Crystal record: Hf3ZrH8 (I4/mmm)

Hf3ZrH8 was built from ZrH2 (I4/mmm) by replacing 75% of the Zr by Hf in an ordered pattern.

How was it computed?
We optimised the atoms and lattice with plane-wave r2SCAN in VASP, keeping the symmetry. We then ran RPA@r2SCAN (VASP) on the result.

Computing times, on virtual CPUs of a shared Intel Xeon server
Method | k-points | One run
r2SCAN (VASP) | 7×7×7 | 2.2 min on 1 CPU
LAK (VASP) | 7×7×7 | 4.2 min on 1 CPU
OFR2 (VASP) | 7×7×7 | 1.9 min on 1 CPU
RPA@r2SCAN (VASP) | n/a | 35 min on 16 CPUs
One run is the wall time to compute the 12-atom cell from scratch, at fixed geometry with those k-points, plus any analysis of its bands, orbitals and charges, which differs between methods. The RPA's time for a cell covers about twenty starts of its program, on the primitive cell and several k-meshes, which count as one run.

r2SCAN: This metal's shear constants change too much with the k-mesh or smearing to give. The RPA's numerical error is about 5 meV per atom in a crystal with a clear gap and 15 in one without, or at times three times that, so it doesn't resolve smaller differences. The thermal expansion is from quasi-harmonic theory to first order, for the perfect crystal. Against 74 measured crystals, r2SCAN's mean coefficient was typically 10% off, and one time in ten 30% or more. PBEsol's was no worse, at 9% and 21%. The phonons were computed in supercells, with k-meshes of their own and a smearing of 0.3 eV. The learned potential's expansion is only a rough guide: typically 10% off PBEsol's, and at times a third or more. A metal's electrons add a small part, which the learned potential leaves out. The heat capacity is that of harmonic phonons and any free electrons at the static lattice, with the work of expansion. Against 65 measured crystals, the heat capacity in r2SCAN or PBEsol was typically 1.5% off, and one time in ten 5% or more.

Where are the atoms?
The crystal is tetragonal, I4/mmm (No. 139), with a = 4.913 Å, c = 8.652 Å. Its sites are H 16m (0.253, 0.253, 0.126); Hf 4d (0, 1/2, 1/4), 2b (0, 0, 1/2); Zr 2a (0, 0, 0).

What does the calculation predict?
Formation energy (eV/atom): r2SCAN gives −0.568, RPA@r2SCAN gives −0.459
Volume per atom (Å³): r2SCAN gives 8.70
Mean linear thermal expansion coefficient at 300 K (10⁻⁶/K): r2SCAN gives 5.59
Heat capacity at constant pressure at 300 K (J/(K·mol of atoms)): r2SCAN gives 9.9

It has no band gap in r2SCAN, and the states at the Fermi level are mainly Hf d and Zr d. LDA in the program Quantum ESPRESSO disagrees on the formation energy, giving −0.729 eV/atom.

What is known of its stability?
At 0 K, r2SCAN finds no imaginary vibration at the zone centre. In RPA@r2SCAN (VASP), at the r2SCAN geometry, this crystal's energy of mixing from ZrH2 and HfH2 in the I4/mmm structure is −0.7 meV/atom. Between two structures, the frozen 4f shell of Hf can add up to 5 meV per atom for each 1% by which their volumes differ.